Relaxed structures: Pt2CuS4

The amount of Ag in Pt2CuS4 was varied, by putting it in place of one Cu atom in cells of 42 and 28 atoms. In each cell the atoms and the lattice relaxed.

Pt2CuS4 (P2/m), relaxed in HSE06:
{"group": "P2/m", "cell": {"a": 6.216, "b": 6.944, "c": 6.476, "beta": 115.66}, "sites": [["Cu", "2m", 0.1634, 0, 0.3569], ["Pt", "1b", 0, 0.5, 0], ["Pt", "1h", 0.5, 0.5, 0.5], ["Pt", "2j", 0.5, 0.25, 0], ["S", "2m", 0.2513, 0, 0.7611], ["S", "2n", 0.2357, 0.5, 0.7892], ["S", "4o", 0.2873, 0.2708, 0.2282]]}

Pt2CuS4 (P2/m), relaxed in PBEsol:
{"group": "P2/m", "cell": {"a": 6.186, "b": 6.896, "c": 6.323, "beta": 115.0}, "sites": [["Cu", "2m", 0.1605, 0, 0.3563], ["Pt", "1b", 0, 0.5, 0], ["Pt", "1h", 0.5, 0.5, 0.5], ["Pt", "2j", 0.5, 0.2474, 0], ["S", "2m", 0.2463, 0, 0.753], ["S", "2n", 0.2401, 0.5, 0.7791], ["S", "4o", 0.2818, 0.267, 0.2303]]}

Pt2CuS4 (P2/m), relaxed in r2SCAN:
{"group": "P2/m", "cell": {"a": 6.23, "b": 6.933, "c": 6.41, "beta": 115.15}, "sites": [["Cu", "2m", 0.1606, 0, 0.3575], ["Pt", "1b", 0, 0.5, 0], ["Pt", "1h", 0.5, 0.5, 0.5], ["Pt", "2j", 0.5, 0.2484, 0], ["S", "2m", 0.2472, 0, 0.7551], ["S", "2n", 0.2372, 0.5, 0.7826], ["S", "4o", 0.2831, 0.2676, 0.2308]]}

Pt2CuS4 (P2/m), relaxed in r2SCAN+SOC:
{"group": "P2/m", "cell": {"a": 6.23, "b": 6.933, "c": 6.408, "beta": 115.1}, "sites": [["Cu", "2m", 0.1603, 0, 0.3573], ["Pt", "1b", 0, 0.5, 0], ["Pt", "1h", 0.5, 0.5, 0.5], ["Pt", "2j", 0.5, 0.2484, 0], ["S", "2m", 0.2475, 0, 0.7552], ["S", "2n", 0.2374, 0.5, 0.7824], ["S", "4o", 0.2828, 0.2677, 0.2311]]}

Ag substituting for Cu in Pt2CuS4 (P2/m), 16.7% Ag, relaxed in HSE06:
42
Lattice="6.2291 6.98 -0.0706 2.783 -6.9802 -5.9064 -3.4465 6.9801 -5.8356" pbc="T T T"
S 3.53 3.497 -10.591
S 0.551 1.967 -10.455
Ag 5.636 6.981 -9.571
Pt 1.079 3.522 -8.843
Cu 2.729 0.003 -8.007
Cu 2.7 6.981 -8.03
S 4.991 0.003 -7.345
S 7.845 1.882 -7.287
S -1.207 6.977 -7.265
S 1.63 8.871 -7.256
S 1.599 -1.894 -7.237
S 1.617 1.909 -7.243
S 4.836 3.514 -7.157
S 1.632 5.095 -7.241
S 4.929 6.979 -7.171
S -1.373 3.466 -7.09
Pt 5.884 -1.748 -5.968
Pt 5.874 1.75 -5.951
Pt 2.788 -3.478 -5.925
Pt 2.787 3.5 -5.915
Pt -0.311 5.223 -5.886
Pt 5.892 5.227 -5.903
Pt -0.313 8.737 -5.898
Pt 2.801 10.447 -5.924
Pt -0.324 1.749 -5.838
S 0.759 3.502 -4.661
S 6.975 3.47 -4.729
S 3.947 -1.881 -4.605
S 6.679 -0.002 -4.568
S 3.933 1.904 -4.59
S 3.938 5.08 -4.567
S 3.953 8.86 -4.572
S -2.232 5.009 -4.539
S 0.549 6.984 -4.498
S 0.555 -0.002 -4.449
Cu 2.814 0.006 -3.821
Cu 2.8 6.975 -3.815
Pt 4.506 3.488 -2.994
Pt 4.516 10.44 -2.987
Cu -0.022 -0.005 -2.071
S 5.077 5.076 -1.401
S 2.053 3.49 -1.283

Ag substituting for Cu in Pt2CuS4 (P2/m), 16.7% Ag, relaxed in PBEsol:
42
Lattice="6.1998 6.9384 0.003 2.7015 -6.9384 -5.7572 -3.4989 6.9389 -5.7611" pbc="T T T"
S 3.332 3.48 -10.281
S 0.389 1.947 -10.237
Ag 5.466 6.94 -9.381
Pt 0.974 3.508 -8.656
Cu 2.63 0.003 -7.833
Cu 2.624 6.94 -7.825
S 4.867 0.004 -7.188
S -1.293 6.935 -7.179
S 1.545 -1.854 -7.089
S 7.767 1.844 -7.055
S 1.569 1.872 -7.097
S 1.588 5.092 -7.088
S 1.584 8.792 -7.106
S -1.381 3.444 -7.03
S 4.79 3.492 -7.017
S 4.819 6.938 -7.011
Pt 2.706 -3.45 -5.777
Pt 5.787 -1.72 -5.783
Pt 5.771 1.723 -5.763
Pt 2.706 3.478 -5.764
Pt -0.373 5.208 -5.772
Pt -0.377 8.67 -5.787
Pt 2.723 10.379 -5.776
Pt -0.387 1.721 -5.725
Pt 5.794 5.214 -5.714
S 3.831 -1.839 -4.456
S 6.819 3.45 -4.489
S 0.645 3.479 -4.499
S -2.31 4.989 -4.467
S 6.583 -0.002 -4.352
S 3.812 1.865 -4.437
S 3.819 5.077 -4.414
S 0.502 6.944 -4.355
S 3.84 8.777 -4.422
S 0.507 -0.003 -4.305
Cu 2.739 0.006 -3.705
Cu 2.727 6.934 -3.702
Pt 4.45 3.467 -2.881
Pt 4.462 10.373 -2.872
Cu -0.031 -0.004 -2.024
S 2.102 3.471 -1.303
S 5.084 5.072 -1.323

Ag substituting for Cu in Pt2CuS4 (P2/m), 16.7% Ag, relaxed in r2SCAN:
42
Lattice="6.245 6.9733 -0.0254 2.7476 -6.9732 -5.8501 -3.4977 6.9737 -5.8254" pbc="T T T"
S 3.439 3.497 -10.465
S 0.454 1.96 -10.384
Ag 5.57 6.975 -9.483
Pt 1.02 3.525 -8.784
Cu 2.689 0.004 -7.957
Cu 2.667 6.974 -7.97
S 4.935 0.005 -7.3
S -1.272 6.97 -7.263
S 1.579 -1.868 -7.198
S 1.601 1.884 -7.207
S 7.845 1.858 -7.195
S 1.619 5.113 -7.2
S 1.617 8.84 -7.216
S -1.396 3.458 -7.099
S 4.823 3.51 -7.114
S 4.872 6.971 -7.106
Pt 2.753 -3.468 -5.871
Pt 5.856 -1.734 -5.89
Pt 5.842 1.739 -5.869
Pt 2.751 3.496 -5.859
Pt -0.35 5.226 -5.854
Pt -0.353 8.722 -5.867
Pt 2.769 10.433 -5.87
Pt -0.367 1.735 -5.801
Pt 5.861 5.232 -5.819
S 0.703 3.497 -4.591
S 6.928 3.467 -4.609
S 3.89 -1.852 -4.535
S 6.661 -0.002 -4.459
S 3.872 1.88 -4.516
S -2.293 5.01 -4.52
S 3.878 5.097 -4.49
S 3.898 8.825 -4.497
S 0.533 -0.003 -4.378
S 0.527 6.979 -4.431
Cu 2.775 0.006 -3.766
Cu 2.763 6.968 -3.759
Pt 4.495 3.484 -2.942
Pt 4.507 10.425 -2.936
Cu -0.021 -0.004 -2.061
S 5.117 5.095 -1.37
S 2.085 3.491 -1.306

Ag substituting for Cu in Pt2CuS4 (P2/m), 25% Ag, relaxed in HSE06:
28
Lattice="3.4197 0 5.8453 0 6.9924 0 -9.06 0 6.0577" pbc="T T T"
Ag 0.081 0 2.276
Cu -2.912 0 3.821
S 2.229 1.895 4.528
S 2.229 5.098 4.528
S -6.819 0 4.592
S -3.97 1.903 4.602
S -3.97 5.09 4.602
S -0.689 0 4.666
S -0.764 3.496 4.7
S -7 3.496 4.759
Pt 0.276 1.76 5.933
Pt -2.812 3.496 5.935
Pt 0.276 5.232 5.933
Pt -5.914 1.759 5.966
Pt -5.914 5.234 5.966
S 1.408 3.496 7.1
S -4.845 3.496 7.17
S 1.082 0 7.318
S -1.669 1.91 7.28
S -7.824 1.952 7.331
S -7.824 5.04 7.331
S -1.669 5.083 7.28
S -5.056 0 7.368
Cu -2.805 0 8.047
Pt -1.112 3.496 8.865
Pt -7.32 3.496 8.963
Cu -5.677 0 9.812
Pt -5.622 3.496 11.874

Ag substituting for Cu in Pt2CuS4 (P2/m), 25% Ag, relaxed in PBEsol:
28
Lattice="3.4295 0 5.7685 0 6.9381 0 -8.9957 0 5.9254" pbc="T T T"
Ag 0.087 0 2.217
Cu -2.875 0 3.761
S 2.258 1.846 4.453
S -3.908 1.857 4.504
S -3.908 5.081 4.504
S 2.258 5.092 4.453
S -0.686 0 4.555
S -6.928 3.469 4.612
S -0.719 3.469 4.59
Pt -5.861 1.728 5.846
Pt 0.298 1.731 5.849
Pt -2.774 3.469 5.834
Pt -5.861 5.21 5.846
Pt 0.298 5.207 5.849
S 1.423 3.469 7.029
S -4.811 3.469 7.076
S -7.777 1.916 7.19
S -1.658 1.864 7.18
S -7.777 5.022 7.19
S -1.658 5.074 7.18
S -4.986 0 7.287
S 1.116 0 7.264
Cu -2.758 0 7.926
Pt -1.071 3.469 8.727
Pt -7.25 3.469 8.793
Cu -5.624 0 9.596
S -3.365 0 10.209
Pt -5.546 3.469 11.657

Ag substituting for Cu in Pt2CuS4 (P2/m), 25% Ag, relaxed in r2SCAN:
28
Lattice="3.4466 0 5.8362 0 6.9769 0 -9.0671 0 6.0107" pbc="T T T"
Ag 0.091 0 2.287
Cu -2.897 0 3.797
S 2.265 1.863 4.5
S 2.265 5.114 4.5
S -0.704 0 4.64
S -3.942 1.873 4.561
S -3.942 5.104 4.561
S -6.998 3.488 4.685
S -0.745 3.488 4.662
Pt -5.91 1.746 5.923
Pt 0.29 1.747 5.924
Pt -2.801 3.488 5.911
Pt -5.91 5.231 5.923
Pt 0.29 5.23 5.924
S 1.438 3.488 7.104
S -4.841 3.488 7.155
S 1.114 0 7.339
S -7.837 1.932 7.284
S -1.678 1.882 7.275
S -7.837 5.045 7.284
S -1.678 5.095 7.275
S -5.034 0 7.366
Cu -2.801 0 8.025
Pt -1.089 3.488 8.837
Pt -7.315 3.488 8.904
Cu -5.659 0 9.734
S -3.397 0 10.351
Pt -5.6 3.488 11.807

Ag substituting for Cu in Pt2CuS4 (P2/m), 25% Ag, relaxed in r2SCAN+SOC:
28
Lattice="3.4505 0 5.8391 0 6.9776 0 -9.0641 0 6.0059" pbc="T T T"
Ag 0.088 0 2.282
Cu -2.892 0 3.798
S 2.272 1.864 4.501
S 2.272 5.113 4.501
S -0.698 0 4.64
S -3.937 1.874 4.558
S -3.937 5.104 4.558
S -6.994 3.489 4.681
S -0.741 3.489 4.662
Pt -5.907 1.745 5.92
Pt 0.294 1.747 5.925
Pt -2.798 3.489 5.909
Pt -5.907 5.232 5.92
Pt 0.294 5.23 5.925
S 1.44 3.489 7.108
S -4.838 3.489 7.153
S 1.116 0 7.339
S -7.836 1.933 7.283
S -1.677 1.883 7.276
S -7.836 5.044 7.283
S -1.677 5.095 7.276
S -5.031 0 7.362
Cu -2.797 0 8.023
Pt -1.084 3.489 8.837
Pt -7.308 3.489 8.902
Cu -5.652 0 9.736
S -3.39 0 10.352
Pt -5.593 3.489 11.806
